Relaxed structures: Ga4AlSb5

In Ga4AlSb5, every Ga atom was replaced by B or In. Each began in the structure of Ga4AlSb5, and the atoms and the lattice relaxed within its symmetry.

In4AlSb5 (Imm2), relaxed in PBE (VASP):
{"group": "Imm2", "cell": {"a": 4.634, "b": 23.159, "c": 6.544}, "sites": [["Al", "2a", 0, 0, 0.0018], ["In", "4d", 0, 0.1976, 0.9984], ["In", "4d", 0, 0.4031, 0.0009], ["Sb", "2b", 0, 0.5, 0.2757], ["Sb", "4d", 0, 0.0947, 0.2434], ["Sb", "4d", 0, 0.3001, 0.2435]]}

In4AlSb5 (Imm2), held on the lattice of Ga4AlSb5, relaxed in PBE (VASP):
{"group": "Imm2", "cell": {"a": 4.407, "b": 21.993, "c": 6.211}, "sites": [["Al", "2a", 0, 0, 0.9975], ["In", "4d", 0, 0.1964, 0.9992], ["In", "4d", 0, 0.4028, 0.0017], ["Sb", "2b", 0, 0.5, 0.2766], ["Sb", "4d", 0, 0.0938, 0.2444], ["Sb", "4d", 0, 0.2994, 0.2427]]}
